Relaxed structures: Sr2CrNbO6

In Sr2CrNbO6, the spins of the Cr atoms were started parallel, alternating in sign from one plane of Cr to the next, or absent. Indices refer to the conventional cell of the ordered crystal (C2/m). On the cubic axes of the simpler crystal in which Cr and Nb aren't told apart, (001) is of the type {111}, (010) is of the type {110} and (110) is of the type {111}. The atoms, the lattice and the sizes of the moments relaxed in each state.

Sr2CrNbO6 (C2/m), spins alternating (001) planes, relaxed in PBEsol (VASP):
{"group": "C2/m", "cell": {"a": 9.585, "b": 5.532, "c": 5.549, "beta": 125.36}, "sites": [["Cr", "2a", 0, 0, 0], ["Nb", "2d", 0, 0.5, 0.5], ["O", "4i", 0.2482, 0, 0.2788], ["O", "8j", 0.0153, 0.248, 0.767], ["Sr", "4i", 0.2498, 0.5, 0.2492]]}

Sr2CrNbO6 (C2/m), spins alternating (010) planes, relaxed in PBEsol (VASP):
{"group": "C2/m", "cell": {"a": 9.581, "b": 5.534, "c": 5.548, "beta": 125.37}, "sites": [["Cr", "2a", 0, 0, 0], ["Nb", "2d", 0, 0.5, 0.5], ["O", "4i", 0.2478, 0, 0.2762], ["O", "8j", 0.0144, 0.2482, 0.7662], ["Sr", "4i", 0.2497, 0.5, 0.2492]]}

Sr2CrNbO6 (started in C2/m), spins alternating (110) planes, relaxed in PBEsol (VASP):
{"group": "P-1", "cell": {"a": 5.532, "b": 5.533, "c": 5.535, "alpha": 60.16, "beta": 60.02, "gamma": 60.02}, "sites": [["Cr", "1a", 0, 0, 0], ["Nb", "1h", 0.5, 0.5, 0.5], ["O", "2i", 0.2313, 0.2651, 0.7663], ["O", "2i", 0.2477, 0.7827, 0.7209], ["O", "2i", 0.2653, 0.7375, 0.2311], ["Sr", "2i", 0.2502, 0.2504, 0.2489]]}

Sr2CrNbO6 (started in C2/m), no spin, relaxed in PBEsol (VASP):
{"group": "Fm-3m", "cell": {"a": 7.785}, "sites": [["Cr", "4a", 0, 0, 0], ["Nb", "4b", 0, 0, 0.5], ["O", "24e", 0, 0, 0.245], ["Sr", "8c", 0.25, 0.25, 0.25]]}
